Computed properties of CuSiSb2 (P4/mmm)

CuSiSb2 was derived from ZnSiBi2 (P4/mmm; itself made from TlBi by substitution) by replacing Bi by Sb, then replacing Zn by Cu.

Method
Structure relaxed by PBEsol in the program VASP.

Computing times, on virtual CPUs of a shared server
Method | k-points | One run
PBEsol (VASP) | 10×10×6 | 64 s on 1 CPU
r2SCAN (VASP) | 10×10×6 | 13 min on 1 CPU
One run is the wall time to compute the 4-atom cell from scratch, at fixed geometry with those k-points, plus any analysis of its bands, orbitals and charges, which differs between methods.

A machine-learned potential finds that this structure, once disturbed, distorts and gains at least 198 meV per atom. The density of states is a broadened average over interpolated bands, and can be 20% or more from the value at the Fermi level itself. The Fermi velocity is from interpolated bands, which at times puts it 10 to 20% too low.

Properties
Property | PBEsol
Formation energy (eV/atom) | 0.378
Volume per atom (Å³) | 19.47
Density of states at E_F (states/eV per atom) | 0.48
Highest phonon at Γ (cm⁻¹) | 151
Mean Fermi velocity (10⁵ m/s) | 10.1

It has no band gap in PBEsol. With 14×14×7 k-points in place of 10×10×6, PBEsol gives a mean Fermi velocity of 11.0 × 10⁵ m/s. Local-orbital PBE in the program CP2K disagrees on the highest TO phonon at Γ, giving 109 cm⁻¹. The machine-learned potential SevenNet-0 has no result, as it relaxes the crystal to another structure.

Stability
At 0 K, PBEsol finds no imaginary vibration at the zone centre, though local-orbital PBE in the program CP2K finds it unstable, with imaginary vibration at the zone centre (down to 82i cm⁻¹). In PBEsol it is unstable against its elements.

Structure
The crystal is tetragonal (P4/mmm). Its primitive cell in extended XYZ format, in Å:
4
Lattice="3.2665 0 0 0 3.2665 0 0 0 7.2999" pbc="T T T"
Si 0 0 0
Cu 0 0 3.65
Sb 1.633 1.633 1.914
Sb 1.633 1.633 5.385